Relaxed structures from a DFT study of Ti on As's site in As2Se3 (P21/c)

They can include metastable forms and reference structures, such as a clean host or a free molecule. Learned potentials proposed many of the starting structures, and made any amorphous part.

A periodic cell (As23Se36Ti, net moment 1 μB), relaxed in HSE06:
60
Lattice="0 9.9959 0 0.1042 0 12.0943 12.9675 0 0.0064" pbc="T T T"
As 3.751 6.758 0.153
As 8.111 6.78 0.153
As 12.423 6.808 0.153
Se 4.41 8.8 1.182
Se 8.727 8.837 1.169
Se 0.109 8.858 1.167
Se 6.248 1.973 1.473
Se 10.66 1.995 1.528
Se 1.955 2.066 1.471
Se 6.579 5.943 1.839
Se 2.212 5.967 1.849
Se 10.898 5.998 1.856
As 5.971 8.032 2.844
As 1.639 8.075 2.846
As 10.309 8.099 2.833
As 4.854 3.006 3.186
As 9.171 3.005 3.159
As 0.614 3.069 3.205
Se 8.539 0.902 4.137
Se 4.295 0.922 4.235
Se 12.981 0.961 4.181
Se 4.593 7.018 4.564
Se 8.951 7.048 4.555
Se 0.259 7.064 4.569
Se 2.236 3.833 4.821
Se 6.433 3.795 4.828
Se 10.678 3.758 4.862
As 7.066 1.738 5.844
As 11.362 1.695 5.838
As 2.765 1.797 5.917
As 1.652 8.235 6.189
As 5.979 8.194 6.184
As 10.34 8.203 6.181
Se 2.287 6.193 7.236
Se 6.652 6.17 7.236
Se 10.98 6.176 7.248
Se 12.706 2.81 7.463
Se 8.49 2.957 7.453
Se 4.177 2.937 7.55
Se 8.769 9.043 7.84
Se 4.477 9.029 7.891
Se 0.146 9.056 7.903
As 3.858 6.939 8.895
As 8.213 6.959 8.894
As 12.534 6.967 8.919
As 7.206 1.904 9.191
As 2.747 1.98 9.263
Ti 11.189 2.304 9.38
Se 6.663 3.945 10.281
Se 2.207 4.075 10.283
Se 10.698 4.405 10.525
Se 9.143 1.144 10.551
Se 6.818 7.937 10.619
Se 2.494 7.96 10.62
Se 11.168 8.02 10.625
Se 4.336 1.167 10.884
Se 12.848 1.281 10.88
As 5.029 3.181 11.929
As 9.351 3.093 11.989
As 0.648 3.241 11.954

A periodic cell (As23Se36Ti, charge -1), relaxed in HSE06:
60
Lattice="0 9.9959 0 0.1042 0 12.0943 12.9675 0 0.0064" pbc="T T T"
As 8.104 6.771 0.142
As 3.755 6.759 0.158
As 12.43 6.829 0.167
Se 8.709 8.846 1.142
Se 4.412 8.811 1.177
Se 0.118 8.879 1.183
Se 6.236 1.981 1.473
Se 2.031 2.076 1.516
Se 10.665 1.885 1.581
Se 6.579 5.954 1.843
Se 2.218 5.98 1.861
Se 10.896 6.028 1.863
As 5.972 8.048 2.845
As 10.283 8.138 2.829
As 1.644 8.094 2.862
As 9.179 2.936 3.157
As 0.576 3.02 3.186
As 4.834 2.992 3.184
Se 8.521 0.854 4.13
Se 4.228 0.921 4.243
Se 12.978 0.915 4.188
Se 8.942 7.052 4.547
Se 4.596 7.029 4.568
Se 0.253 7.08 4.574
Se 2.138 3.842 4.83
Se 6.414 3.77 4.825
Se 10.684 3.712 4.864
As 7.019 1.715 5.87
As 11.336 1.653 5.867
As 2.683 1.823 5.918
As 1.642 8.245 6.203
As 5.989 8.195 6.193
As 10.318 8.208 6.189
Se 2.278 6.192 7.236
Se 6.654 6.154 7.234
Se 10.956 6.17 7.247
Se 8.479 2.798 7.46
Se 12.648 2.81 7.481
Se 4.068 3.013 7.508
Se 4.494 9.024 7.908
Se 8.764 9.046 7.863
Se 0.128 9.056 7.908
As 3.859 6.92 8.895
As 8.203 6.951 8.898
As 12.512 6.957 8.92
As 6.972 1.794 9.005
As 2.696 2.057 9.251
Ti 11.297 2.431 9.526
Se 6.665 3.855 10.21
Se 2.234 4.158 10.288
Se 9.384 1.233 10.376
Se 10.934 4.488 10.563
Se 6.814 7.942 10.619
Se 2.499 7.956 10.618
Se 11.186 8.049 10.636
Se 4.282 1.199 10.865
Se 12.927 1.323 10.951
As 9.495 3.008 11.934
As 5.06 3.205 11.886
As 0.737 3.275 12.01

A periodic cell (As23Se36Ti, charge -2, net moment 1 μB), relaxed in HSE06:
60
Lattice="0 9.9959 0 0.1042 0 12.0943 12.9675 0 0.0064" pbc="T T T"
As 3.737 6.769 0.12
As 8.141 6.806 0.105
As 12.326 6.825 0.11
Se 8.687 8.875 1.146
Se 4.406 8.792 1.181
Se 0.059 8.863 1.193
Se 6.232 1.966 1.505
Se 1.998 2.031 1.558
Se 10.718 1.739 1.668
Se 2.196 5.947 1.799
Se 6.598 5.929 1.784
Se 10.796 5.999 1.806
As 1.577 8.03 2.839
As 5.997 8.008 2.816
As 10.254 8.101 2.822
As 9.231 2.845 3.179
As 0.586 3.005 3.245
As 4.808 2.985 3.188
Se 8.487 0.816 4.256
Se 0.073 0.921 4.319
Se 4.221 0.924 4.27
Se 0.197 7.011 4.534
Se 4.614 7.011 4.546
Se 8.899 7.045 4.528
Se 6.404 3.784 4.81
Se 2.184 3.861 4.847
Se 10.697 3.669 4.889
As 6.982 1.747 5.888
As 11.432 1.668 6.013
As 2.716 1.845 5.969
As 10.349 8.256 6.131
As 5.989 8.203 6.166
As 1.514 8.29 6.174
Se 2.198 6.219 7.229
Se 6.672 6.183 7.224
Se 10.796 6.178 7.203
Se 8.415 2.958 7.447
Se 4.163 3.006 7.56
Se 12.645 2.985 7.555
Se 12.927 9.177 7.686
Se 4.458 9.035 7.848
Se 8.779 9.092 7.807
As 3.792 6.944 8.841
As 12.327 6.762 8.946
As 8.239 7.008 8.872
As 7.176 1.93 9.215
As 2.73 2.027 9.27
Ti 11.329 2.455 9.685
Se 6.65 3.967 10.336
Se 2.259 4.104 10.348
Se 11.275 4.829 10.266
Se 9.195 1.2 10.46
Se 2.459 7.957 10.597
Se 6.821 7.975 10.591
Se 11.135 8.119 10.601
Se 0.117 1.186 10.869
Se 4.32 1.171 10.883
As 9.861 2.992 11.928
As 0.69 3.173 11.989
As 5.023 3.173 11.95

A periodic cell (As23Se36Ti, charge -3), relaxed in HSE06:
60
Lattice="0 9.9959 0 0.1042 0 12.0943 12.9675 0 0.0064" pbc="T T T"
As 3.67 6.648 0.198
As 7.95 6.73 0.152
As 12.363 6.691 0.192
Se 0.079 8.759 1.137
Se 1.784 1.866 1.162
Se 4.322 8.715 1.212
Se 8.623 8.796 1.181
Se 6.316 2.006 1.428
Se 10.582 2.147 1.456
Se 2.123 5.835 1.819
Se 6.488 5.857 1.964
Se 10.822 6.013 1.958
As 10.263 8.186 2.843
As 5.884 7.971 2.885
As 1.613 8.074 2.86
As 0.547 2.5 3.141
As 4.955 2.92 3.232
As 9.214 3.167 3.219
Se 0.446 0.377 4.128
Se 8.711 1.034 4.235
Se 4.521 0.812 4.316
Se 2.183 3.56 4.649
Se 0.278 6.969 4.574
Se 4.534 7.009 4.646
Se 8.993 7.487 4.772
Se 6.483 3.8 4.87
Se 10.623 3.991 4.937
As 2.767 1.597 5.824
As 7.237 1.791 5.956
As 11.354 1.96 6.127
As 1.716 8.087 6.186
As 10.699 8.603 6.239
As 5.923 8.19 6.257
Se 2.359 6.026 7.212
Se 10.86 6.426 7.244
Se 6.578 6.159 7.373
Se 4.108 2.864 7.481
Se 12.78 3.005 7.623
Se 8.523 3.219 7.575
Se 0.294 8.937 7.953
Se 4.387 8.963 7.953
Se 9.642 9.789 8.071
Ti 10.778 2.053 8.706
As 3.856 6.829 8.929
As 12.469 6.877 8.948
As 8.116 6.925 8.973
As 2.761 1.855 9.21
As 7.079 2.192 9.257
Se 2.079 3.901 10.213
Se 10.757 4.158 10.166
Se 6.482 4.213 10.379
Se 12.477 1.103 10.578
Se 2.43 7.833 10.625
Se 8.85 1.367 10.704
Se 6.7 7.91 10.684
Se 11.114 7.91 10.663
Se 4.418 1.141 10.826
As 0.349 3.007 11.712
As 9.342 3.396 11.923
As 4.928 3.161 11.984

A periodic cell (As23Se36Ti, charge -1, net moment 2 μB), relaxed in HSE06:
60
Lattice="0 9.9959 0 0.1042 0 12.0943 12.9675 0 0.0064" pbc="T T T"
As 3.729 6.761 0.161
As 8.097 6.777 0.155
As 12.36 6.794 0.153
Se 0.077 8.836 1.176
Se 4.383 8.799 1.204
Se 8.697 8.835 1.184
Se 6.261 1.964 1.485
Se 1.961 2.051 1.492
Se 10.703 1.979 1.559
Se 2.189 5.943 1.847
Se 6.564 5.94 1.842
Se 10.854 5.971 1.878
As 1.595 8.043 2.855
As 5.96 8.032 2.853
As 10.266 8.08 2.857
As 0.599 3.039 3.219
As 4.86 2.99 3.192
As 9.22 2.995 3.17
Se 4.291 0.909 4.243
Se 8.594 0.871 4.208
Se 12.987 0.927 4.232
Se 0.212 7.044 4.577
Se 4.59 7.019 4.578
Se 8.91 7.041 4.575
Se 2.223 3.822 4.823
Se 6.448 3.771 4.826
Se 10.716 3.784 4.852
As 7.08 1.715 5.861
As 11.372 1.698 5.878
As 2.752 1.789 5.924
As 5.983 8.2 6.192
As 10.315 8.23 6.179
As 1.576 8.252 6.202
Se 6.654 6.171 7.247
Se 2.232 6.2 7.254
Se 10.881 6.156 7.307
Se 12.73 2.831 7.472
Se 4.168 2.942 7.546
Se 8.475 2.974 7.456
Se 8.753 9.062 7.833
Se 4.456 9.025 7.885
Se 13.01 9.061 7.867
As 3.82 6.933 8.892
As 12.44 6.921 8.938
As 8.221 6.954 8.903
As 7.199 1.922 9.191
As 2.751 1.974 9.262
Ti 11.237 2.286 9.398
Se 6.677 3.958 10.301
Se 2.217 4.066 10.29
Se 10.821 4.46 10.431
Se 9.164 1.188 10.545
Se 6.806 7.932 10.623
Se 2.466 7.951 10.627
Se 11.116 8.03 10.646
Se 4.354 1.16 10.873
Se 12.913 1.247 10.873
As 5.043 3.165 11.939
As 9.49 3.132 11.975
As 0.654 3.216 11.961

A periodic cell (As23Se36Ti, charge -3, net moment 2 μB), relaxed in HSE06:
60
Lattice="0 9.9959 0 0.1042 0 12.0943 12.9675 0 0.0064" pbc="T T T"
As 3.76 6.711 0.18
As 8.003 6.711 0.184
As 12.32 6.713 0.163
Se 0.096 8.756 1.148
Se 4.362 8.756 1.233
Se 8.648 8.79 1.189
Se 1.881 1.925 1.285
Se 6.36 2.018 1.442
Se 10.627 2.056 1.447
Se 2.219 5.892 1.861
Se 10.827 5.993 1.938
Se 6.499 5.882 1.966
As 1.608 8 2.856
As 5.93 7.999 2.906
As 10.244 8.136 2.873
As 0.602 2.886 3.071
As 5.005 2.947 3.234
As 9.254 3.096 3.154
Se 0.061 0.819 4.096
Se 8.694 0.985 4.182
Se 4.49 0.849 4.332
Se 0.256 6.97 4.588
Se 2.232 3.687 4.69
Se 4.578 7.047 4.672
Se 8.933 7.323 4.722
Se 10.826 3.828 4.797
Se 6.542 3.796 4.877
As 2.765 1.686 5.843
As 11.462 1.762 5.872
As 7.301 1.774 5.965
As 1.657 8.12 6.217
As 10.533 8.492 6.239
As 5.952 8.277 6.258
Se 2.324 6.066 7.235
Se 10.882 6.298 7.218
Se 6.593 6.205 7.35
Se 12.797 2.762 7.484
Se 4.088 2.873 7.508
Se 8.65 3.18 7.527
Se 4.389 8.996 7.947
Se 9.341 9.673 7.883
Se 0.203 8.945 7.966
Ti 10.836 1.828 8.947
As 12.43 6.846 8.934
As 3.863 6.854 8.915
As 8.157 6.738 9.005
As 7.168 2.257 9.233
As 2.743 1.869 9.258
Se 2.073 3.934 10.221
Se 10.87 4.143 10.242
Se 6.606 4.297 10.351
Se 2.466 7.859 10.641
Se 11.063 7.911 10.641
Se 6.767 7.851 10.669
Se 12.633 1.032 10.767
Se 4.435 1.173 10.836
Se 8.794 1.349 10.782
As 0.418 3.003 11.784
As 9.428 3.387 11.935
As 5.032 3.189 11.971

A periodic cell (As23Se36Ti, charge -3), relaxed in HSE06:
60
Lattice="0 9.9959 0 0.1042 0 12.0943 12.9675 0 0.0064" pbc="T T T"
As 3.68 6.752 0.142
As 8.069 6.8 0.098
As 12.314 6.918 0.13
Se 4.385 8.749 1.224
Se 8.602 8.853 1.201
Se 12.972 8.945 1.235
Se 6.356 2.086 1.413
Se 1.981 2.03 1.455
Se 10.691 1.897 1.58
Se 6.525 5.81 1.736
Se 2.09 5.983 1.803
Se 10.793 6.027 1.806
As 10.192 8.101 2.841
As 5.929 7.857 2.854
As 1.528 8.064 2.86
As 4.921 3.229 3.024
As 9.144 2.9 3.165
As 0.7 2.976 3.256
Se 8.428 0.794 4.162
Se 0.1 0.922 4.329
Se 4.541 6.889 4.575
Se 0.169 7.022 4.556
Se 8.873 7.014 4.564
Se 4.79 0.644 4.714
Se 6.437 3.816 4.688
Se 2.41 3.659 4.822
Se 10.704 3.677 4.819
As 6.757 1.591 5.734
As 2.943 1.661 5.998
As 11.397 1.696 5.973
As 5.929 8.115 6.17
As 1.558 8.237 6.181
As 10.239 8.267 6.175
Se 2.164 6.148 7.241
Se 10.841 6.212 7.227
Se 6.553 6.032 7.306
Se 4.198 2.942 7.606
Se 12.568 2.969 7.606
Se 13.016 9.188 7.721
Se 9.101 3.031 7.841
Se 4.404 8.958 7.847
Se 8.599 9.029 7.781
As 3.77 6.866 8.867
As 8.11 6.912 8.887
As 12.4 6.882 8.924
As 7.388 2.018 9.135
As 2.8 1.962 9.332
Ti 10.91 2.637 9.598
Se 6.737 4.056 10.206
Se 2.183 4.044 10.318
Se 11.398 4.862 10.325
Se 2.434 7.939 10.598
Se 6.722 7.925 10.603
Se 11.126 8.15 10.58
Se 9.052 1.066 10.661
Se 12.714 1.303 10.817
Se 4.46 1.213 10.894
As 9.647 3.037 11.901
As 5.158 3.264 11.915
As 0.571 3.195 11.954

A periodic cell (As23Se36Ti, charge +1), relaxed in DD-RSH-CAM:
60
Lattice="0 9.9959 0 0.1042 0 12.0943 12.9675 0 0.0064" pbc="T T T"
As 3.773 6.773 0.146
As 8.132 6.782 0.153
As 12.473 6.811 0.154
Se 4.432 8.803 1.193
Se 8.78 8.817 1.186
Se 0.118 8.859 1.173
Se 6.252 2.028 1.482
Se 1.872 2.076 1.463
Se 10.589 2.061 1.527
Se 2.229 5.978 1.837
Se 6.6 5.95 1.837
Se 10.949 5.97 1.85
As 1.667 8.076 2.849
As 10.355 8.059 2.848
As 5.996 8.033 2.851
As 4.89 3.042 3.236
As 0.538 3.068 3.227
As 9.106 3.078 3.182
Se 8.502 0.932 4.093
Se 12.909 0.949 4.185
Se 4.338 0.938 4.254
Se 0.297 7.038 4.565
Se 4.634 7.015 4.578
Se 8.987 7.025 4.568
Se 2.169 3.804 4.839
Se 6.463 3.813 4.891
Se 10.631 3.758 4.898
As 11.218 1.625 5.774
As 7.1 1.728 5.863
As 2.765 1.769 5.908
As 1.686 8.207 6.19
As 6.018 8.203 6.188
As 10.4 8.167 6.183
Se 2.342 6.171 7.234
Se 11.018 6.145 7.264
Se 6.707 6.191 7.256
Se 8.566 2.921 7.533
Se 12.486 2.661 7.551
Se 4.137 2.92 7.566
Se 8.852 9.058 7.847
Se 0.178 9.033 7.898
Se 4.507 9.034 7.887
As 3.894 6.948 8.897
As 12.584 6.946 8.918
As 8.261 6.987 8.911
As 7.132 1.924 9.208
As 2.745 1.927 9.278
Ti 10.997 2.245 9.408
Se 2.109 4.009 10.277
Se 6.607 3.984 10.265
Se 10.75 4.33 10.434
Se 9.024 1.16 10.649
Se 2.519 7.972 10.611
Se 6.86 7.97 10.626
Se 11.19 7.974 10.616
Se 12.67 1.286 10.841
Se 4.342 1.179 10.916
As 5 3.218 11.943
As 0.559 3.233 11.962
As 9.3 3.157 12.003

A periodic cell (As23Se36Ti, net moment 1 μB), relaxed in DD-RSH-CAM:
60
Lattice="0 9.9959 0 0.1042 0 12.0943 12.9675 0 0.0064" pbc="T T T"
As 3.754 6.757 0.149
As 8.114 6.779 0.15
As 12.42 6.805 0.145
Se 0.109 8.85 1.167
Se 4.41 8.795 1.183
Se 8.727 8.833 1.174
Se 6.246 1.966 1.472
Se 10.657 2.005 1.522
Se 1.953 2.066 1.472
Se 2.212 5.97 1.845
Se 6.582 5.952 1.84
Se 10.898 6.005 1.857
As 1.639 8.073 2.85
As 10.31 8.1 2.841
As 5.968 8.034 2.85
As 4.862 3.006 3.191
As 9.174 3.008 3.159
As 0.616 3.075 3.202
Se 8.54 0.907 4.141
Se 4.298 0.92 4.236
Se 12.979 0.966 4.177
Se 4.595 7.016 4.571
Se 8.953 7.046 4.561
Se 0.263 7.056 4.571
Se 2.238 3.835 4.817
Se 6.441 3.799 4.833
Se 10.68 3.758 4.863
As 11.364 1.693 5.836
As 7.072 1.742 5.85
As 2.765 1.799 5.913
As 1.65 8.228 6.196
As 5.983 8.196 6.187
As 10.343 8.203 6.183
Se 2.287 6.183 7.238
Se 6.655 6.17 7.239
Se 10.976 6.173 7.251
Se 12.707 2.812 7.465
Se 4.167 2.944 7.548
Se 8.504 2.96 7.466
Se 8.774 9.049 7.841
Se 4.477 9.027 7.891
Se 0.148 9.062 7.908
As 3.857 6.936 8.894
As 8.215 6.964 8.895
As 12.533 6.969 8.915
As 7.203 1.906 9.194
As 2.746 1.97 9.258
Ti 11.177 2.278 9.351
Se 6.656 3.948 10.284
Se 2.199 4.062 10.275
Se 10.701 4.391 10.505
Se 9.133 1.165 10.573
Se 6.82 7.943 10.619
Se 2.497 7.962 10.618
Se 11.169 8.024 10.619
Se 4.334 1.164 10.883
Se 12.853 1.274 10.865
As 0.64 3.228 11.948
As 5.024 3.177 11.93
As 9.345 3.126 11.997

A periodic cell (As23Se36Ti, charge -1), relaxed in DD-RSH-CAM:
60
Lattice="0 9.9959 0 0.1042 0 12.0943 12.9675 0 0.0064" pbc="T T T"
As 8.103 6.772 0.143
As 3.755 6.76 0.16
As 12.431 6.83 0.169
Se 8.709 8.846 1.141
Se 4.411 8.813 1.178
Se 0.115 8.88 1.188
Se 6.233 1.978 1.473
Se 2.034 2.074 1.519
Se 10.661 1.891 1.572
Se 6.578 5.956 1.844
Se 2.218 5.982 1.863
Se 10.896 6.03 1.864
As 5.97 8.049 2.846
As 10.282 8.139 2.83
As 1.642 8.096 2.864
As 9.177 2.937 3.154
As 0.578 3.018 3.185
As 4.833 2.994 3.183
Se 8.52 0.855 4.126
Se 4.227 0.923 4.243
Se 12.977 0.914 4.187
Se 8.943 7.052 4.548
Se 4.596 7.028 4.569
Se 0.255 7.079 4.575
Se 2.135 3.843 4.831
Se 6.412 3.772 4.822
Se 10.683 3.711 4.859
As 7.015 1.719 5.865
As 11.332 1.653 5.865
As 2.684 1.825 5.917
As 1.643 8.242 6.205
As 5.989 8.193 6.194
As 10.318 8.207 6.191
Se 2.278 6.191 7.238
Se 6.654 6.153 7.235
Se 10.955 6.168 7.247
Se 8.478 2.795 7.452
Se 12.634 2.815 7.484
Se 4.067 3.017 7.507
Se 4.495 9.021 7.909
Se 8.765 9.045 7.864
Se 0.128 9.052 7.909
As 3.858 6.919 8.896
As 8.202 6.951 8.898
As 12.509 6.955 8.92
As 6.977 1.796 9.001
As 2.699 2.057 9.249
Ti 11.313 2.426 9.535
Se 6.665 3.855 10.208
Se 2.234 4.156 10.287
Se 9.394 1.234 10.367
Se 10.937 4.484 10.575
Se 6.814 7.943 10.619
Se 2.501 7.956 10.618
Se 11.187 8.048 10.637
Se 4.284 1.198 10.861
Se 12.935 1.317 10.958
As 9.486 3.013 11.928
As 5.061 3.202 11.883
As 0.743 3.275 12.015

A periodic cell (As23Se36Ti, charge -2, net moment 1 μB), relaxed in DD-RSH-CAM:
60
Lattice="0 9.9959 0 0.1042 0 12.0943 12.9675 0 0.0064" pbc="T T T"
As 3.737 6.771 0.123
As 8.142 6.806 0.107
As 12.323 6.826 0.108
Se 4.407 8.794 1.183
Se 0.055 8.863 1.196
Se 8.682 8.875 1.151
Se 6.232 1.963 1.505
Se 1.994 2.028 1.557
Se 10.716 1.744 1.67
Se 2.194 5.948 1.8
Se 6.598 5.93 1.784
Se 10.795 5.998 1.806
As 1.575 8.031 2.838
As 5.996 8.007 2.817
As 10.25 8.098 2.822
As 9.23 2.846 3.181
As 0.588 3.009 3.242
As 4.812 2.987 3.188
Se 8.487 0.817 4.262
Se 0.074 0.925 4.316
Se 4.226 0.927 4.27
Se 0.198 7.009 4.535
Se 4.614 7.01 4.546
Se 8.898 7.041 4.529
Se 6.408 3.786 4.81
Se 2.189 3.862 4.842
Se 10.697 3.674 4.887
As 6.983 1.75 5.891
As 11.432 1.671 6.002
As 2.722 1.849 5.969
As 10.346 8.255 6.13
As 5.989 8.201 6.165
As 1.512 8.286 6.175
Se 2.197 6.218 7.232
Se 6.674 6.185 7.226
Se 10.793 6.181 7.207
Se 8.419 2.964 7.45
Se 12.655 2.976 7.546
Se 4.165 3.012 7.56
Se 12.922 9.173 7.685
Se 4.459 9.032 7.848
Se 8.778 9.091 7.807
As 3.79 6.944 8.843
As 12.324 6.767 8.948
As 8.241 7.008 8.875
As 7.181 1.934 9.22
As 2.736 2.023 9.269
Ti 11.327 2.449 9.671
Se 6.647 3.969 10.337
Se 2.258 4.098 10.348
Se 11.267 4.835 10.263
Se 9.179 1.191 10.476
Se 2.462 7.958 10.6
Se 6.821 7.974 10.593
Se 11.136 8.125 10.601
Se 0.129 1.18 10.856
Se 4.328 1.167 10.881
As 9.862 2.996 11.931
As 0.686 3.164 11.985
As 5.022 3.17 11.952

A periodic cell (As23Se36Ti, charge -3), relaxed in DD-RSH-CAM:
60
Lattice="0 9.9959 0 0.1042 0 12.0943 12.9675 0 0.0064" pbc="T T T"
As 3.668 6.65 0.199
As 7.953 6.733 0.155
As 12.364 6.694 0.195
Se 0.079 8.762 1.138
Se 1.782 1.864 1.159
Se 4.322 8.715 1.213
Se 8.623 8.798 1.184
Se 6.316 2.007 1.427
Se 10.58 2.145 1.456
Se 2.12 5.84 1.82
Se 6.488 5.858 1.963
Se 10.822 6.016 1.96
As 10.261 8.187 2.845
As 5.882 7.97 2.886
As 1.611 8.076 2.861
As 0.548 2.501 3.137
As 4.958 2.923 3.232
As 9.215 3.165 3.22
Se 0.443 0.382 4.132
Se 8.71 1.033 4.236
Se 4.527 0.815 4.321
Se 2.184 3.558 4.646
Se 0.279 6.969 4.575
Se 4.534 7.006 4.647
Se 8.993 7.487 4.775
Se 6.486 3.802 4.867
Se 10.625 3.991 4.936
As 2.768 1.597 5.823
As 7.235 1.791 5.954
As 11.353 1.961 6.129
As 1.717 8.084 6.188
As 10.702 8.602 6.241
As 5.921 8.193 6.256
Se 2.361 6.023 7.212
Se 10.858 6.426 7.245
Se 6.582 6.163 7.371
Se 4.107 2.867 7.479
Se 12.779 3.007 7.621
Se 8.526 3.217 7.577
Se 0.294 8.933 7.953
Se 4.387 8.961 7.954
Se 9.647 9.788 8.074
Ti 10.772 2.057 8.707
As 3.855 6.827 8.93
As 12.465 6.874 8.949
As 8.118 6.922 8.974
As 2.764 1.853 9.208
As 7.08 2.194 9.258
Se 2.075 3.897 10.211
Se 10.756 4.159 10.166
Se 6.481 4.213 10.379
Se 12.471 1.099 10.572
Se 2.431 7.833 10.623
Se 8.855 1.368 10.701
Se 6.704 7.91 10.682
Se 11.115 7.91 10.664
Se 4.419 1.14 10.825
As 0.345 3.002 11.707
As 9.341 3.396 11.923
As 4.928 3.159 11.984

A periodic cell (As23Se36Ti, charge -1, net moment 2 μB), relaxed in DD-RSH-CAM:
60
Lattice="0 9.9959 0 0.1042 0 12.0943 12.9675 0 0.0064" pbc="T T T"
As 12.354 6.79 0.146
As 3.731 6.761 0.157
As 8.097 6.775 0.152
Se 0.077 8.826 1.177
Se 4.383 8.796 1.206
Se 8.695 8.829 1.191
Se 1.957 2.049 1.492
Se 6.263 1.956 1.483
Se 10.701 1.992 1.55
Se 2.19 5.946 1.846
Se 6.566 5.95 1.845
Se 10.85 5.976 1.877
As 1.596 8.041 2.86
As 5.958 8.037 2.861
As 10.264 8.079 2.866
As 0.6 3.048 3.215
As 4.873 2.988 3.199
As 9.222 3 3.168
Se 4.294 0.906 4.243
Se 8.603 0.868 4.213
Se 12.986 0.931 4.225
Se 0.215 7.036 4.58
Se 4.592 7.016 4.586
Se 8.908 7.038 4.582
Se 2.226 3.827 4.818
Se 6.462 3.777 4.83
Se 10.721 3.783 4.849
As 7.094 1.717 5.862
As 11.371 1.692 5.868
As 2.753 1.792 5.92
As 1.575 8.249 6.205
As 5.984 8.199 6.199
As 10.316 8.23 6.183
Se 2.228 6.195 7.255
Se 6.657 6.169 7.252
Se 10.872 6.151 7.309
Se 12.729 2.832 7.466
Se 4.16 2.948 7.544
Se 8.495 2.974 7.467
Se 8.756 9.07 7.835
Se 4.456 9.029 7.887
Se 13.006 9.063 7.867
As 3.819 6.933 8.886
As 12.433 6.918 8.936
As 8.221 6.959 8.905
As 7.21 1.928 9.204
As 2.751 1.966 9.259
Ti 11.228 2.265 9.365
Se 6.666 3.966 10.304
Se 2.212 4.057 10.284
Se 10.815 4.436 10.425
Se 9.164 1.21 10.567
Se 6.805 7.94 10.624
Se 2.469 7.952 10.623
Se 11.115 8.036 10.641
Se 4.356 1.158 10.871
Se 12.912 1.238 10.857
As 5.039 3.162 11.942
As 0.649 3.201 11.953
As 9.47 3.166 11.992

A periodic cell (As23Se36Ti, charge -3, net moment 2 μB), relaxed in DD-RSH-CAM:
60
Lattice="0 9.9959 0 0.1042 0 12.0943 12.9675 0 0.0064" pbc="T T T"
As 3.765 6.71 0.187
As 8 6.705 0.188
As 12.318 6.727 0.163
Se 0.108 8.767 1.151
Se 4.364 8.76 1.235
Se 8.646 8.786 1.185
Se 1.919 1.936 1.318
Se 6.352 2.011 1.447
Se 10.62 2.045 1.446
Se 2.221 5.882 1.863
Se 10.83 5.996 1.935
Se 6.503 5.883 1.975
As 1.613 7.989 2.854
As 5.93 8.003 2.91
As 10.247 8.139 2.867
As 0.626 2.926 3.065
As 9.251 3.095 3.147
As 4.994 2.951 3.23
Se 0.036 0.859 4.072
Se 8.687 0.987 4.179
Se 4.481 0.853 4.332
Se 0.257 6.963 4.585
Se 2.238 3.705 4.708
Se 4.585 7.045 4.677
Se 8.938 7.304 4.708
Se 10.837 3.833 4.777
Se 6.54 3.793 4.869
As 2.756 1.692 5.845
As 11.475 1.76 5.817
As 7.295 1.771 5.964
As 1.656 8.12 6.214
As 10.521 8.485 6.23
As 5.959 8.282 6.26
Se 2.326 6.078 7.246
Se 10.874 6.294 7.218
Se 6.6 6.207 7.342
Se 12.797 2.747 7.451
Se 4.078 2.873 7.509
Se 8.638 3.185 7.519
Se 9.297 9.65 7.849
Se 0.203 8.944 7.962
Se 4.392 8.984 7.953
As 3.875 6.842 8.93
As 12.42 6.849 8.934
Ti 10.828 1.792 8.967
As 8.158 6.729 9.006
As 7.158 2.263 9.228
As 2.731 1.865 9.258
Se 2.068 3.929 10.22
Se 10.892 4.139 10.288
Se 6.598 4.302 10.343
Se 2.474 7.859 10.649
Se 11.069 7.933 10.638
Se 6.771 7.848 10.665
Se 12.673 1.02 10.795
Se 4.428 1.175 10.835
Se 8.771 1.359 10.796
As 0.432 2.989 11.804
As 5.034 3.187 11.971
As 9.42 3.399 11.951

A periodic cell (As23Se36Ti, charge -3), relaxed in DD-RSH-CAM:
60
Lattice="0 9.9959 0 0.1042 0 12.0943 12.9675 0 0.0064" pbc="T T T"
As 3.681 6.756 0.146
As 8.071 6.799 0.095
As 12.324 6.917 0.127
Se 4.39 8.759 1.22
Se 8.605 8.849 1.203
Se 12.97 8.951 1.233
Se 6.345 2.083 1.419
Se 1.986 2.033 1.464
Se 10.683 1.903 1.576
Se 6.53 5.808 1.734
Se 2.097 5.98 1.807
Se 10.792 6.038 1.799
As 5.931 7.856 2.847
As 10.192 8.104 2.848
As 1.527 8.065 2.852
As 4.908 3.228 3.022
As 9.14 2.904 3.162
As 0.7 2.974 3.264
Se 8.424 0.794 4.159
Se 0.087 0.919 4.33
Se 4.543 6.891 4.571
Se 0.175 7.016 4.551
Se 8.876 7.006 4.566
Se 4.791 0.647 4.712
Se 6.429 3.82 4.686
Se 2.41 3.665 4.825
Se 10.7 3.677 4.817
As 6.754 1.602 5.726
As 2.942 1.664 5.996
As 11.387 1.696 5.974
As 5.934 8.114 6.165
As 1.555 8.237 6.177
As 10.246 8.26 6.174
Se 2.169 6.157 7.246
Se 10.843 6.206 7.227
Se 6.557 6.037 7.306
Se 4.19 2.944 7.609
Se 12.566 2.95 7.612
Se 13.015 9.182 7.722
Se 9.102 3.033 7.847
Se 4.406 8.942 7.845
Se 8.604 9.031 7.776
As 3.778 6.857 8.878
As 8.119 6.912 8.886
As 12.4 6.88 8.923
As 7.387 2.01 9.128
As 2.792 1.958 9.329
Ti 10.905 2.635 9.603
Se 6.737 4.05 10.197
Se 2.186 4.037 10.324
Se 11.402 4.857 10.334
Se 2.443 7.948 10.6
Se 6.731 7.927 10.598
Se 11.137 8.159 10.581
Se 9.05 1.058 10.657
Se 12.71 1.311 10.824
Se 4.454 1.225 10.894
As 9.623 3.036 11.904
As 5.165 3.269 11.914
As 0.573 3.197 11.962
